Relaxed structures: TaGa3

In TaGa3, every Ta atom was replaced by Zr or Nb. Each began in the structure of TaGa3, and the atoms and the lattice relaxed within its symmetry.

ZrGa3 (I4/mmm), relaxed in PBEsol (VASP):
{"group": "I4/mmm", "cell": {"a": 3.863, "c": 9.039}, "sites": [["Ga", "2b", 0, 0, 0.5], ["Ga", "4d", 0, 0.5, 0.25], ["Zr", "2a", 0, 0, 0]]}

NbGa3 (I4/mmm), relaxed in PBEsol (VASP):
{"group": "I4/mmm", "cell": {"a": 3.772, "c": 8.673}, "sites": [["Ga", "2b", 0, 0, 0.5], ["Ga", "4d", 0, 0.5, 0.25], ["Nb", "2a", 0, 0, 0]]}

ZrGa3 (I4/mmm), held on the lattice of TaGa3, relaxed in PBEsol (VASP):
{"group": "I4/mmm", "cell": {"a": 3.777, "c": 8.631}, "sites": [["Ga", "2b", 0, 0, 0.5], ["Ga", "4d", 0, 0.5, 0.25], ["Zr", "2a", 0, 0, 0]]}

ZrGa3 (I4/mmm), held on the lattice of TaGa3, relaxed in PBE (GPAW):
{"group": "I4/mmm", "cell": {"a": 3.84, "c": 8.767}, "sites": [["Ga", "2b", 0, 0, 0.5], ["Ga", "4d", 0, 0.5, 0.25], ["Zr", "2a", 0, 0, 0]]}
